Relaxed structures: TiO

In TiO, one O atom in 12 was replaced by N or F. All runs used one cell of 24 atoms, in which the atoms and the lattice relaxed.

TiO (Pm-3m), relaxed in r2SCAN (VASP):
{"group": "Pm-3m", "cell": {"a": 4.065}, "sites": [["O", "3d", 0, 0, 0.5], ["Ti", "3c", 0, 0.5, 0.5]]}

N substituting for O in TiO (Pm-3m), 1 in 12, relaxed in PBE (VASP):
{"group": "I4/mmm", "cell": {"a": 8.139, "c": 8.24}, "sites": [["N", "2a", 0, 0, 0], ["O", "2b", 0, 0, 0.5], ["O", "4c", 0, 0.5, 0], ["O", "16n", 0, 0.2519, 0.2522], ["Ti", "8f", 0.25, 0.25, 0.25], ["Ti", "8i", 0, 0.245, 0], ["Ti", "8j", 0, 0.2513, 0.5]]}

N substituting for O in TiO (Pm-3m), 1 in 12, relaxed in r2SCAN (VASP):
{"group": "I4/mmm", "cell": {"a": 8.096, "c": 8.221}, "sites": [["N", "2a", 0, 0, 0], ["O", "2b", 0, 0, 0.5], ["O", "4c", 0, 0.5, 0], ["O", "16n", 0, 0.2521, 0.2524], ["Ti", "8f", 0.25, 0.25, 0.25], ["Ti", "8i", 0, 0.2455, 0], ["Ti", "8j", 0, 0.251, 0.5]]}

F substituting for O in TiO (Pm-3m), 1 in 12, relaxed in PBE (VASP):
{"group": "I4/mmm", "cell": {"a": 8.361, "c": 7.916}, "sites": [["F", "2a", 0, 0, 0], ["O", "2b", 0, 0, 0.5], ["O", "4c", 0, 0.5, 0], ["O", "16n", 0, 0.2477, 0.2475], ["Ti", "8f", 0.25, 0.25, 0.25], ["Ti", "8i", 0, 0.2669, 0], ["Ti", "8j", 0, 0.2438, 0.5]]}
